Pb5HgO6 (C2/m)

Pb5HgO6 was built from Cd5HgO6 (C2/m) by replacing Cd by Pb.

We optimised the atoms and lattice with plane-wave r2SCAN in VASP, keeping the symmetry. We then ran the hybrid HSE06 (VASP) on the result. For comparison we relaxed it with PBEsol (VASP) and the machine-learned potential MACE-MPA-0.

Computing times, on virtual CPUs of a shared Intel Xeon server
Method | k-points | One run
r2SCAN (VASP) | 6×6×6 | 3.6 min on 16 CPUs
PBEsol (VASP) | 6×6×6 | 5.5 min on 2 CPUs
OFR2 (VASP) | 6×6×6 | 3.3 min on 6 CPUs
HSE06 (VASP) | 4×4×3 | 52 min on 16 CPUs
MACE-MPA-0 | n/a | under 1 s on 1 CPU
One run is the wall time to compute the 12-atom cell from scratch, at fixed geometry with those k-points, plus any analysis of its bands, orbitals and charges, which differs between methods.

A machine-learned potential finds that this structure, once disturbed, distorts and gains at least 94 meV per atom. Spin-orbit coupling is left out of the properties listed below, though the crystal holds Hg and Pb.

data_Pb5HgO6
_symmetry_space_group_name_H-M 'C2/m'
_symmetry_Int_Tables_number 12
_cell_length_a 6.451
_cell_length_b 10.648
_cell_length_c 6.51
_cell_angle_alpha 90
_cell_angle_beta 107.82
_cell_angle_gamma 90
loop_
_atom_site_label
_atom_site_fract_x
_atom_site_fract_y
_atom_site_fract_z
O1 0.2136 0 0.6756
O2 0.2079 0.1615 0.2065
Pb1 0 0.5 0.5
Pb2 0 0.3248 0
Pb3 0 0.1625 0.5
Hg1 0 0 0

Hg has 4 O at 2.34 Å; Pb has 6 O at 2.29 to 2.99 Å.

At 0 K, MACE-MPA-0 finds it unstable, with imaginary vibration at the zone centre (down to 190i cm⁻¹).

Band gap (eV): r2SCAN gives 0.80, HSE06 gives 1.25, PBEsol gives 0.32
Formation energy (eV/atom): r2SCAN gives −0.949, PBEsol gives −0.879, MACE-MPA-0 gives −0.965
Volume per atom (Å³): r2SCAN gives 17.74, PBEsol gives 17.17, MACE-MPA-0 gives 18.32
Harmonic-mean electron mass (m_e): r2SCAN gives 0.246, PBEsol gives 0.182
Harmonic-mean hole mass (m_e): r2SCAN gives 0.54

In r2SCAN the gap is indirect; the valence edge is mainly O p.